Relaxed structures: TiSnSe4

A uniaxial stress strained TiSnSe4 along [0001]. Positive strain is tensile. The atoms and the rest of the lattice relaxed, so that the only stress is the imposed one.

TiSnSe4 (P3m1), relaxed in PBE+D3(BJ) (VASP):
{"group": "P3m1", "cell": {"a": 3.677, "c": 12.052}, "sites": [["Se", "1a", 0, 0, 0.5043], ["Se", "1a", 0, 0, 0.9861], ["Se", "1b", "1/3", "2/3", 0.2596], ["Se", "1c", "2/3", "1/3", 0.7495], ["Sn", "1c", "2/3", "1/3", 0.1231], ["Ti", "1b", "1/3", "2/3", 0.6275]]}

TiSnSe4 (P3m1), relaxed in LDA (GPAW):
{"group": "P3m1", "cell": {"a": 3.633, "c": 11.833}, "sites": [["Se", "1a", 0, 0, 0.504], ["Se", "1a", 0, 0, 0.9847], ["Se", "1b", "1/3", "2/3", 0.26], ["Se", "1c", "2/3", "1/3", 0.7507], ["Sn", "1c", "2/3", "1/3", 0.1227], ["Ti", "1b", "1/3", "2/3", 0.6279]]}

TiSnSe4 (P3m1), relaxed in r2SCAN+rVV10 (VASP):
{"group": "P3m1", "cell": {"a": 3.706, "c": 12.401}, "sites": [["Se", "1a", 0, 0, 0.5093], ["Se", "1a", 0, 0, 0.9927], ["Se", "1b", "1/3", "2/3", 0.2535], ["Se", "1c", "2/3", "1/3", 0.7442], ["Sn", "1c", "2/3", "1/3", 0.1232], ["Ti", "1b", "1/3", "2/3", 0.6271]]}

TiSnSe4 (P3m1), +0.75% uniaxial strain along [0001], relaxed in PBE+D3(BJ) (VASP):
{"group": "P3m1", "cell": {"a": 3.674, "c": 12.142}, "sites": [["Se", "1a", 0, 0, 0.5048], ["Se", "1a", 0, 0, 0.987], ["Se", "1b", "1/3", "2/3", 0.2588], ["Se", "1c", "2/3", "1/3", 0.7488], ["Sn", "1c", "2/3", "1/3", 0.1231], ["Ti", "1b", "1/3", "2/3", 0.6274]]}

TiSnSe4 (P3m1), +0.75% uniaxial strain along [0001], relaxed in LDA (GPAW):
{"group": "P3m1", "cell": {"a": 3.63, "c": 11.92}, "sites": [["Se", "1a", 0, 0, 0.5048], ["Se", "1a", 0, 0, 0.9855], ["Se", "1b", "1/3", "2/3", 0.2591], ["Se", "1c", "2/3", "1/3", 0.75], ["Sn", "1c", "2/3", "1/3", 0.1226], ["Ti", "1b", "1/3", "2/3", 0.628]]}

TiSnSe4 (P3m1), +1.5% uniaxial strain along [0001], relaxed in PBE+D3(BJ) (VASP):
{"group": "P3m1", "cell": {"a": 3.671, "c": 12.233}, "sites": [["Se", "1a", 0, 0, 0.5054], ["Se", "1a", 0, 0, 0.9879], ["Se", "1b", "1/3", "2/3", 0.258], ["Se", "1c", "2/3", "1/3", 0.7482], ["Sn", "1c", "2/3", "1/3", 0.1231], ["Ti", "1b", "1/3", "2/3", 0.6274]]}

TiSnSe4 (P3m1), +1.5% uniaxial strain along [0001], relaxed in LDA (GPAW):
{"group": "P3m1", "cell": {"a": 3.628, "c": 12.009}, "sites": [["Se", "1a", 0, 0, 0.5056], ["Se", "1a", 0, 0, 0.9863], ["Se", "1b", "1/3", "2/3", 0.2581], ["Se", "1c", "2/3", "1/3", 0.7494], ["Sn", "1c", "2/3", "1/3", 0.1225], ["Ti", "1b", "1/3", "2/3", 0.6281]]}

TiSnSe4 (P3m1), +2.25% uniaxial strain along [0001], relaxed in PBE+D3(BJ) (VASP):
{"group": "P3m1", "cell": {"a": 3.669, "c": 12.323}, "sites": [["Se", "1a", 0, 0, 0.506], ["Se", "1a", 0, 0, 0.9888], ["Se", "1b", "1/3", "2/3", 0.2572], ["Se", "1c", "2/3", "1/3", 0.7475], ["Sn", "1c", "2/3", "1/3", 0.1232], ["Ti", "1b", "1/3", "2/3", 0.6273]]}

TiSnSe4 (P3m1), +2.25% uniaxial strain along [0001], relaxed in LDA (GPAW):
{"group": "P3m1", "cell": {"a": 3.626, "c": 12.097}, "sites": [["Se", "1a", 0, 0, 0.5064], ["Se", "1a", 0, 0, 0.9872], ["Se", "1b", "1/3", "2/3", 0.2571], ["Se", "1c", "2/3", "1/3", 0.7488], ["Sn", "1c", "2/3", "1/3", 0.1224], ["Ti", "1b", "1/3", "2/3", 0.6282]]}

TiSnSe4 (P3m1), +2.25% uniaxial strain along [0001], relaxed in r2SCAN+rVV10 (VASP):
{"group": "P3m1", "cell": {"a": 3.701, "c": 12.686}, "sites": [["Se", "1a", 0, 0, 0.5114], ["Se", "1a", 0, 0, 0.9954], ["Se", "1b", "1/3", "2/3", 0.251], ["Se", "1c", "2/3", "1/3", 0.7419], ["Sn", "1c", "2/3", "1/3", 0.1233], ["Ti", "1b", "1/3", "2/3", 0.6269]]}

TiSnSe4 (P3m1), +2.25% uniaxial strain along [0001], other dimensions held, relaxed in PBE+D3(BJ) (VASP):
{"group": "P3m1", "cell": {"a": 3.677, "c": 12.323}, "sites": [["Se", "1a", 0, 0, 0.5064], ["Se", "1a", 0, 0, 0.9889], ["Se", "1b", "1/3", "2/3", 0.2569], ["Se", "1c", "2/3", "1/3", 0.7473], ["Sn", "1c", "2/3", "1/3", 0.1231], ["Ti", "1b", "1/3", "2/3", 0.6273]]}

TiSnSe4 (P3m1), +2.25% uniaxial strain along [0001], other dimensions held, relaxed in LDA (GPAW):
{"group": "P3m1", "cell": {"a": 3.633, "c": 12.097}, "sites": [["Se", "1a", 0, 0, 0.5067], ["Se", "1a", 0, 0, 0.9873], ["Se", "1b", "1/3", "2/3", 0.2569], ["Se", "1c", "2/3", "1/3", 0.7485], ["Sn", "1c", "2/3", "1/3", 0.1224], ["Ti", "1b", "1/3", "2/3", 0.6282]]}
